Relaxed structures: Ga2Al4AsSb5

In Ga2Al4AsSb5, one Ga atom in 8 was replaced by Ge or Pb. All runs used one cell of 48 atoms, in which the atoms and the lattice relaxed.

Ge substituting for Ga in Ga2Al4AsSb5 (Pmm2), 1 in 8, spin-polarized, relaxed in r2SCAN:
48
Lattice="-8.6076 -0.0012 -6.0721 8.6076 -0.0012 -6.0721 0 -12.9915 -0.0025" pbc="T T T"
Sb -2.154 -8.569 -10.622
Sb 2.154 -8.569 -10.622
Sb -2.15 -4.418 -10.626
Sb 2.15 -4.418 -10.626
Al -2.166 -10.79 -9.154
Al 2.166 -10.79 -9.154
Al -2.151 -2.207 -9.143
Al 2.151 -2.207 -9.143
Al -2.164 -6.489 -8.944
Al 2.164 -6.489 -8.944
Sb -4.307 -10.752 -7.587
Sb 0 -10.831 -7.612
Sb 4.307 -10.752 -7.587
As -4.309 -6.491 -7.591
As 4.309 -6.491 -7.591
As 0 -6.445 -7.605
Sb -4.3 -2.245 -7.586
Sb 0 -2.239 -7.587
Sb 4.3 -2.245 -7.586
Ga -4.313 -8.506 -6.129
Ge 0 -8.524 -6.139
Ga 4.313 -8.506 -6.129
Ga -4.305 -4.482 -6.11
Ga 0 -4.462 -6.104
Ga 4.305 -4.482 -6.11
Al -4.303 -0.007 -6.11
Al 0 -0.031 -6.089
Al 4.303 -0.007 -6.11
Sb -2.152 -4.418 -4.553
Sb 2.152 -4.418 -4.553
Sb -6.454 -0.003 -4.561
Sb -2.156 -0.006 -4.552
Sb 2.156 -0.006 -4.552
Sb 6.454 -0.003 -4.561
Sb -2.181 -8.57 -4.535
Sb 2.181 -8.57 -4.535
Al -2.143 -10.797 -3.067
Al 2.143 -10.797 -3.067
Al -2.153 -2.211 -3.064
Al 2.153 -2.211 -3.064
Al -2.141 -6.48 -2.861
Al 2.141 -6.48 -2.861
Sb 0 -10.748 -1.507
As 0 -6.494 -1.511
Sb 0 -2.242 -1.511
Ga 0 -8.504 -0.036
Ga 0 -4.48 -0.038
Al 0 -0.002 -0.034

Ge substituting for Ga in Ga2Al4AsSb5 (Pmm2), 1 in 8, spin-polarized, relaxed in PBEsol:
48
Lattice="-8.5828 -0.0013 -6.0506 8.5828 -0.0013 -6.0506 0 -12.9559 -0.0027" pbc="T T T"
Sb -2.141 -4.407 -10.586
Sb 2.141 -4.407 -10.586
Al -2.162 -10.756 -9.123
Al 2.162 -10.756 -9.123
Al -2.147 -2.202 -9.108
Al 2.147 -2.202 -9.108
Al -2.16 -6.474 -8.91
Al 2.16 -6.474 -8.91
Sb 0 -10.786 -7.581
Sb -4.298 -10.719 -7.56
Sb 4.298 -10.719 -7.56
As -4.299 -6.472 -7.568
As 4.299 -6.472 -7.568
As 0 -6.441 -7.574
Sb -4.291 -2.244 -7.556
Sb 0 -2.239 -7.557
Sb 4.291 -2.244 -7.556
Ga -4.302 -8.48 -6.112
Ge 0 -8.501 -6.108
Ga 4.302 -8.48 -6.112
Ga -4.297 -4.473 -6.087
Ga 0 -4.457 -6.08
Ga 4.297 -4.473 -6.087
Al -4.295 -0.006 -6.092
Al 0 -0.03 -6.07
Al 4.295 -0.006 -6.092
Sb -6.433 -8.542 -4.537
Sb -2.176 -8.546 -4.522
Sb 2.176 -8.546 -4.522
Sb 6.433 -8.542 -4.537
Sb -2.148 -4.407 -4.541
Sb 2.148 -4.407 -4.541
Sb -6.438 -0.002 -4.54
Sb -2.152 -0.006 -4.538
Sb 2.152 -0.006 -4.538
Sb 6.438 -0.002 -4.54
Al -2.134 -10.769 -3.059
Al 2.134 -10.769 -3.059
Al -2.146 -2.206 -3.055
Al 2.146 -2.206 -3.055
Al -2.132 -6.46 -2.851
Al 2.132 -6.46 -2.851
Sb 0 -10.713 -1.497
As 0 -6.475 -1.505
Sb 0 -2.239 -1.505
Ga 0 -8.478 -0.035
Ga 0 -4.468 -0.037
Al 0 -0.003 -0.038

Pb substituting for Ga in Ga2Al4AsSb5 (Pmm2), 1 in 8, relaxed in r2SCAN:
48
Lattice="-8.6412 0.003 -6.1034 8.6412 0.003 -6.1034 0 -13.0107 0.0064" pbc="T T T"
Sb -2.14 -8.573 -10.674
Sb 2.14 -8.573 -10.674
Al -2.199 -10.819 -9.229
Al 2.199 -10.819 -9.229
Al -2.152 -2.2 -9.203
Al 2.152 -2.2 -9.203
Al -2.189 -6.458 -9.028
Al 2.189 -6.458 -9.028
Sb 0 -10.975 -7.766
As 0 -6.296 -7.787
Sb -4.293 -10.783 -7.584
Sb 4.293 -10.783 -7.584
As -4.304 -6.476 -7.608
As 4.304 -6.476 -7.608
Sb -4.304 -2.244 -7.647
Sb 0 -2.227 -7.632
Sb 4.304 -2.244 -7.647
Ga -4.372 -8.509 -6.153
Ga 4.372 -8.509 -6.153
Pb 0 -8.53 -6.122
Ga -4.296 -4.462 -6.138
Ga 4.296 -4.462 -6.138
Ga 0 -4.438 -6.149
Al -4.291 -0.029 -6.135
Al 0 -0.041 -6.114
Al 4.291 -0.029 -6.135
Sb -6.466 -4.4 -4.608
Sb -2.146 -4.424 -4.57
Sb 2.146 -4.424 -4.57
Sb 6.466 -4.4 -4.608
Sb -6.464 -0.012 -4.615
Sb -2.154 -0.013 -4.56
Sb 2.154 -0.013 -4.56
Sb 6.464 -0.012 -4.615
Sb -2.38 -8.597 -4.414
Sb 2.38 -8.597 -4.414
Al -2.153 -2.22 -3.069
Al 2.153 -2.22 -3.069
Al -2.191 -10.844 -3.024
Al 2.191 -10.844 -3.024
Al -2.18 -6.47 -2.837
Al 2.18 -6.47 -2.837
Sb 0 -10.76 -1.516
As 0 -6.505 -1.522
Sb 0 -2.244 -1.51
Al 0 -13.005 -0.033
Ga 0 -8.515 -0.033
Ga 0 -4.491 -0.041

Pb substituting for Ga in Ga2Al4AsSb5 (Pmm2), 1 in 8, relaxed in PBEsol:
48
Lattice="-8.6161 0.0021 -6.0799 8.6161 0.0021 -6.0799 0 -12.9767 0.0044" pbc="T T T"
Sb -2.137 -8.549 -10.637
Sb 2.137 -8.549 -10.637
Al -2.2 -10.787 -9.198
Al 2.2 -10.787 -9.198
Al -2.145 -2.196 -9.167
Al 2.145 -2.196 -9.167
Al -2.186 -6.446 -8.99
Al 2.186 -6.446 -8.99
Sb 0 -10.937 -7.738
As 0 -6.299 -7.747
Sb -4.283 -10.752 -7.554
Sb 4.283 -10.752 -7.554
As -4.296 -6.458 -7.583
As 4.296 -6.458 -7.583
Sb -4.293 -2.245 -7.616
Sb 0 -2.228 -7.599
Sb 4.293 -2.245 -7.616
Ga -4.362 -8.484 -6.14
Pb 0 -8.516 -6.09
Ga 4.362 -8.484 -6.14
Ga -4.287 -4.453 -6.112
Ga 4.287 -4.453 -6.112
Ga 0 -4.433 -6.122
Al -4.281 -0.031 -6.116
Al 0 -0.041 -6.091
Al 4.281 -0.031 -6.116
Sb -6.452 -4.391 -4.588
Sb -2.141 -4.413 -4.555
Sb 2.141 -4.413 -4.555
Sb 6.452 -4.391 -4.588
Sb -6.447 -0.012 -4.595
Sb 6.447 -0.012 -4.595
Sb -2.149 -0.014 -4.543
Sb 2.149 -0.014 -4.543
Sb -2.376 -8.573 -4.404
Sb 2.376 -8.573 -4.404
Al -2.145 -2.216 -3.057
Al 2.145 -2.216 -3.057
Al -2.182 -10.818 -3.016
Al 2.182 -10.818 -3.016
Al -2.169 -6.448 -2.828
Al 2.169 -6.448 -2.828
Sb 0 -10.725 -1.509
As 0 -6.488 -1.517
Sb 0 -2.241 -1.499
Al 0 -12.968 -0.039
Ga 0 -8.49 -0.033
Ga 0 -4.481 -0.041
